Relaxed structures: Ta2Nb2CrC5

In Ta2Nb2CrC5, one Ta atom in 8 was replaced by Ti or Hf. All runs used one cell of 40 atoms, in which the atoms and the lattice relaxed.

Ta2Nb2CrC5 (R-3m), spin-polarized, relaxed in r2SCAN:
{"group": "R-3m", "cell": {"a": 3.15, "c": 37.704}, "sites": [["C", "3b", 0, 0, 0.5], ["C", "6c", 0, 0, 0.0973], ["C", "6c", 0, 0, 0.3027], ["Cr", "3a", 0, 0, 0], ["Nb", "6c", 0, 0, 0.2002], ["Ta", "6c", 0, 0, 0.396]]}

Ta2Nb2CrC5 (R-3m), spin-polarized, relaxed in PBEsol:
{"group": "R-3m", "cell": {"a": 3.125, "c": 37.246}, "sites": [["C", "3b", 0, 0, 0.5], ["C", "6c", 0, 0, 0.0969], ["C", "6c", 0, 0, 0.3043], ["Cr", "3a", 0, 0, 0], ["Nb", "6c", 0, 0, 0.2006], ["Ta", "6c", 0, 0, 0.3954]]}

Ti substituting for Ta in Ta2Nb2CrC5 (R-3m), 1 in 8, spin-polarized, relaxed in r2SCAN:
{"group": "R3m", "cell": {"a": 6.29, "c": 37.669}, "sites": [["C", "3a", 0, 0, 0.0002], ["C", "3a", 0, 0, 0.1971], ["C", "3a", 0, 0, 0.4027], ["C", "3a", 0, 0, 0.5974], ["C", "3a", 0, 0, 0.8028], ["C", "9b", 0.0004, 0.5002, 0.1972], ["C", "9b", 0.0019, 0.5009, 0.8024], ["C", "9b", 0.1667, 0.3334, 0.9306], ["C", "9b", 0.1667, 0.3334, 0.3335], ["C", "9b", 0.1672, 0.3344, 0.7362], ["Cr", "3a", 0, 0, 0.5003], ["Cr", "9b", 0.1672, 0.3344, 0.8329], ["Nb", "3a", 0, 0, 0.3001], ["Nb", "3a", 0, 0, 0.7001], ["Nb", "9b", 0.0022, 0.5011, 0.7006], ["Nb", "9b", 0.1672, 0.3343, 0.6332], ["Ta", "3a", 0, 0, 0.8958], ["Ta", "9b", 0.0003, 0.5002, 0.8959], ["Ta", "9b", 0.0004, 0.5002, 0.1041], ["Ti", "3a", 0, 0, 0.1039]]}

Ti substituting for Ta in Ta2Nb2CrC5 (R-3m), 1 in 8, spin-polarized, relaxed in PBEsol:
{"group": "R3m", "cell": {"a": 6.235, "c": 37.216}, "sites": [["C", "3a", 0, 0, 0.0968], ["C", "3a", 0, 0, 0.3043], ["C", "3a", 0, 0, 0.4998], ["C", "3a", 0, 0, 0.6955], ["C", "3a", 0, 0, 0.903], ["C", "9b", 0.0002, 0.5001, 0.4998], ["C", "9b", 0.0014, 0.5007, 0.0967], ["C", "9b", 0.1669, 0.3339, 0.2365], ["C", "9b", 0.1672, 0.3344, 0.6379], ["C", "9b", 0.1688, 0.3375, 0.0296], ["Cr", "3a", 0, 0, 0.9987], ["Cr", "9b", 0.0045, 0.5022, 0.0005], ["Nb", "3a", 0, 0, 0.2003], ["Nb", "3a", 0, 0, 0.7993], ["Nb", "9b", 0.0006, 0.5003, 0.2006], ["Nb", "9b", 0.1673, 0.3347, 0.1324], ["Ta", "3a", 0, 0, 0.6052], ["Ta", "9b", 0.1669, 0.3338, 0.7286], ["Ta", "9b", 0.1669, 0.3338, 0.9378], ["Ti", "3a", 0, 0, 0.396]]}

Hf substituting for Ta in Ta2Nb2CrC5 (R-3m), 1 in 8, spin-polarized, relaxed in r2SCAN:
{"group": "R3m", "cell": {"a": 6.315, "c": 37.758}, "sites": [["C", "3a", 0, 0, 0.0974], ["C", "3a", 0, 0, 0.3027], ["C", "3a", 0, 0, 0.5001], ["C", "3a", 0, 0, 0.6973], ["C", "3a", 0, 0, 0.9027], ["C", "9b", 0.0002, 0.5001, 0.9027], ["C", "9b", 0.0004, 0.5002, 0.3024], ["C", "9b", 0.0063, 0.5032, 0.6968], ["C", "9b", 0.1669, 0.3338, 0.8335], ["C", "9b", 0.1692, 0.3384, 0.4313], ["Cr", "3a", 0, 0, 0.9996], ["Cr", "9b", 0.1675, 0.335, 0.3331], ["Hf", "3a", 0, 0, 0.3964], ["Nb", "3a", 0, 0, 0.2003], ["Nb", "3a", 0, 0, 0.8], ["Nb", "9b", 0.0008, 0.5004, 0.8001], ["Nb", "9b", 0.1669, 0.3339, 0.5335], ["Ta", "3a", 0, 0, 0.6038], ["Ta", "9b", 0.1667, 0.3333, 0.9374], ["Ta", "9b", 0.1671, 0.3342, 0.7291]]}

Hf substituting for Ta in Ta2Nb2CrC5 (R-3m), 1 in 8, spin-polarized, relaxed in PBEsol:
{"group": "R3m", "cell": {"a": 6.26, "c": 37.294}, "sites": [["C", "3a", 0, 0, 0.1954], ["C", "3a", 0, 0, 0.403], ["C", "3a", 0, 0, 0.5969], ["C", "3a", 0, 0, 0.8041], ["C", "3a", 0, 0, 0.9998], ["C", "9b", 0.0006, 0.5003, 0.9998], ["C", "9b", 0.0045, 0.5022, 0.4025], ["C", "9b", 0.1669, 0.3338, 0.9302], ["C", "9b", 0.167, 0.3339, 0.5293], ["C", "9b", 0.1696, 0.3392, 0.1381], ["Cr", "3a", 0, 0, 0.5], ["Cr", "9b", 0.0047, 0.5024, 0.5006], ["Hf", "3a", 0, 0, 0.1046], ["Nb", "3a", 0, 0, 0.2993], ["Nb", "3a", 0, 0, 0.7002], ["Nb", "9b", 0.0005, 0.5002, 0.2994], ["Nb", "9b", 0.1669, 0.3337, 0.0337], ["Ta", "3a", 0, 0, 0.8958], ["Ta", "9b", 0.0003, 0.5001, 0.1046], ["Ta", "9b", 0.1668, 0.3335, 0.2286]]}
